Relaxed structures: Li2AgCl3

Films of Li2AgCl3 with (010) faces were cut to different thicknesses. Each has the bulk's composition, and bare surfaces. The in-plane lattice was held at the bulk's, and all atoms relaxed.

The (010) surface of Li2AgCl3 (Immm), 5.2 Å film, relaxed in PBEsol (Quantum ESPRESSO):
12
Lattice="3.6728 0 0 0 11.1921 0 0 0 15.6186" pbc="T T F"
Cl 0 0 6.32
Cl 0 3.63 6.455
Cl 0 7.563 6.455
Li 1.836 1.794 6.739
Ag 1.836 5.596 6.66
Li 1.836 9.398 6.739
Li 0 3.802 8.88
Li 0 7.39 8.88
Ag 0 0 8.959
Cl 1.836 1.967 9.163
Cl 1.836 9.226 9.163
Cl 1.836 5.596 9.298

The (010) surface of Li2AgCl3 (Immm), 7.9 Å film, relaxed in PBEsol (Quantum ESPRESSO):
18
Lattice="3.6728 0 0 0 11.1921 0 0 0 18.2371" pbc="T T F"
Cl 0 3.633 6.423
Cl 0 7.559 6.423
Cl 0 0 6.523
Ag 1.836 5.596 6.459
Li 1.836 1.877 6.706
Li 1.836 9.316 6.706
Ag 0 0 9.119
Cl 1.836 2.1 9.119
Li 0 3.816 9.119
Cl 1.836 5.596 9.119
Li 0 7.377 9.119
Cl 1.836 9.092 9.119
Li 1.836 1.877 11.532
Li 1.836 9.316 11.532
Cl 0 0 11.714
Cl 0 3.633 11.814
Ag 1.836 5.596 11.778
Cl 0 7.559 11.814

The (010) surface of Li2AgCl3 (Immm), 10.5 Å film, relaxed in PBEsol (Quantum ESPRESSO):
24
Lattice="3.6728 0 0 0 11.1921 0 0 0 20.8557" pbc="T T F"
Cl 0 0 6.401
Cl 0 3.644 6.465
Cl 0 7.549 6.465
Ag 1.836 5.596 6.55
Li 1.836 1.848 6.716
Li 1.836 9.344 6.716
Ag 0 0 8.996
Cl 1.836 2.051 9.123
Li 0 3.765 9.052
Li 0 7.428 9.052
Cl 1.836 9.142 9.123
Cl 1.836 5.596 9.224
Cl 0 0 11.632
Cl 0 3.546 11.733
Cl 0 7.647 11.733
Li 1.836 1.831 11.804
Li 1.836 9.361 11.804
Ag 1.836 5.596 11.859
Li 0 3.748 14.14
Li 0 7.444 14.14
Ag 0 0 14.305
Cl 1.836 1.952 14.39
Cl 1.836 9.24 14.39
Cl 1.836 5.596 14.454

The (010) surface of Li2AgCl3 (Immm), 13.1 Å film, relaxed in PBEsol (Quantum ESPRESSO):
30
Lattice="3.6728 0 0 0 11.1921 0 0 0 23.4742" pbc="T T F"
Cl 0 0 6.443
Cl 0 3.633 6.458
Ag 1.836 5.596 6.48
Cl 0 7.559 6.458
Li 1.836 1.842 6.715
Li 1.836 9.35 6.715
Ag 0 0 9.069
Cl 1.836 2.036 9.135
Li 0 3.769 9.076
Cl 1.836 5.596 9.144
Li 0 7.423 9.076
Cl 1.836 9.156 9.135
Cl 0 0 11.737
Li 1.836 1.879 11.737
Cl 0 3.563 11.737
Ag 1.836 5.596 11.737
Cl 0 7.63 11.737
Li 1.836 9.313 11.737
Cl 1.836 2.036 14.34
Cl 1.836 5.596 14.331
Cl 1.836 9.156 14.34
Ag 0 0 14.405
Li 0 3.769 14.398
Li 0 7.423 14.398
Li 1.836 1.842 16.759
Li 1.836 9.35 16.759
Cl 0 0 17.032
Cl 0 3.633 17.016
Ag 1.836 5.596 16.994
Cl 0 7.559 17.016
